Tetragonal SrZrS2O from first principles

This crystal was built from SrZrO3 (Pnma) by relaxing it anew from a structure of space group P4/mbm, then replacing 66.7% of the O by S in an ordered pattern.

Structure relaxed by r2SCAN in the program VASP. Also run on that structure: the hybrid HSE06@PBE (GPAW). Relaxed separately: PBEsol (Quantum ESPRESSO) and the machine-learned potential MACE-MPA-0.

Computing times, on virtual CPUs of a shared Intel Xeon server
Method | k-points | One run
r2SCAN (VASP) | 4×4×6 | not given
r2SCAN (GPAW) | 4×4×6 | 7.9 min on 6 CPUs
PBEsol (Quantum ESPRESSO) | 4×4×6 | not given
mBJ (VASP) | 4×4×6 | not given
HSE06@PBE (GPAW) | 2×2×3 | 94 s on 4 CPUs
MACE-MPA-0 | n/a | under 1 s on 1 CPU
One run is the wall time to compute the 10-atom cell from scratch, at fixed geometry with those k-points, plus any analysis of its bands, orbitals and charges, which differs between methods.

The cell's proportions changed by 26% as it relaxed. A machine-learned potential finds that this structure, once disturbed, distorts and gains at least 18 meV per atom. The formation energy's elemental references include the S8 molecule.

Property | Method and value
Band gap (eV) | r2SCAN gives 1.26, HSE06@PBE gives 1.96, PBEsol gives 0.76
Formation energy (eV/atom) | r2SCAN gives −2.542, PBEsol gives −2.300, MACE-MPA-0 gives −2.206
Volume per atom (Å³) | r2SCAN gives 21.11, PBEsol gives 20.58, MACE-MPA-0 gives 21.57
Bulk modulus (GPa) | MACE-MPA-0 gives 78
Harmonic-mean electron mass (m_e) | r2SCAN gives 0.302
Harmonic-mean hole mass (m_e) | r2SCAN gives 0.53

In r2SCAN the valence edge is mainly S p; the conduction edge is mainly Zr d.

At 0 K, MACE-MPA-0 finds it unstable, with imaginary vibration at the zone centre (down to 99i cm⁻¹).

data_SrZrS2O
_symmetry_space_group_name_H-M 'P4/mmm'
_symmetry_Int_Tables_number 123
_cell_length_a 5.117
_cell_length_b 5.117
_cell_length_c 4.032
_cell_angle_alpha 90
_cell_angle_beta 90
_cell_angle_gamma 90
loop_
_atom_site_label
_atom_site_fract_x
_atom_site_fract_y
_atom_site_fract_z
S1 0 0.5 0
O1 0.5 0.5 0.5
Sr1 0 0 0.5
Zr1 0.5 0.5 0